Bi4SSeTe4 (Cm)

This crystal was modelled from Sb4SSeTe4 (Cm; itself made from Sb2SeTe2 by substitution) by replacing Sb by Bi.

r2SCAN+D3(BJ): meta-GGA DFT (our DFT code), gave the structure
HSE06+D3(BJ): hybrid DFT (our DFT code), at the r2SCAN+D3(BJ) geometry

Computing times, on virtual CPUs of a shared AMD EPYC server
Method | k-points | One run
r2SCAN+D3(BJ) (our DFT code) | 7×4×7 | 4.1 min on 2 CPUs
r2SCAN+D3(BJ) (VASP) | 7×4×7 | not given
r2SCAN+rVV10 (VASP) | 7×4×7 | not given
HSEsol (our DFT code) | 4×2×4 | 2 min on 2 CPUs
HSE06+D3(BJ) (our DFT code) | 7×4×7 | 3.1 min on 12 CPUs
One run is the wall time to compute the 10-atom cell from scratch, at fixed geometry with those k-points, plus any analysis of its bands, orbitals and charges, which differs between methods.

Spin-orbit coupling is left out of the properties listed below, though the crystal holds Bi and Te. The formation energy's elemental references include the S8 molecule.

Band gap (eV): r2SCAN+D3(BJ) gives 0.95, HSE06+D3(BJ) gives 1.11
Formation energy (eV/atom): r2SCAN+D3(BJ) gives −0.309
Volume per atom (Å³): r2SCAN+D3(BJ) gives 32.25
Harmonic-mean electron mass (m_e): r2SCAN+D3(BJ) gives 0.183, HSE06+D3(BJ) gives 0.161

In r2SCAN+D3(BJ) the gap is direct; the valence edge is mainly Te p and Se p; the conduction edge is mainly Bi p. rVV10 in our DFT code disagrees on the band gap, giving 0.43 eV. Local-orbital LDA in the program CP2K disagrees on the band gap, giving 0.57 eV.

At 0 K, the machine-learned potential PET-MAD-S 1.6+D3(BJ) finds no imaginary vibration in a supercell of 80 atoms.

{"space_group": "Cm (No. 8)", "abc_angstrom": [20.36, 4.294, 7.433], "angles": [90, 97.06, 90], "sites": [["S", "2a", 0.829, 0, 0.6083], ["Se", "2a", 0.3209, 0, 0.1071], ["Bi", "2a", 0.6013, 0, 0.2002], ["Bi", "2a", 0.8927, 0, 0.3022], ["Bi", "2a", 0.0994, 0, 0.7008], ["Bi", "2a", 0.3937, 0, 0.7934], ["Te", "2a", 0.187, 0, 0.3981], ["Te", "2a", 0.4954, 0, 0.4975], ["Te", "2a", 0.6867, 0, 0.894], ["Te", "2a", 0.994, 0, 0.9983]]}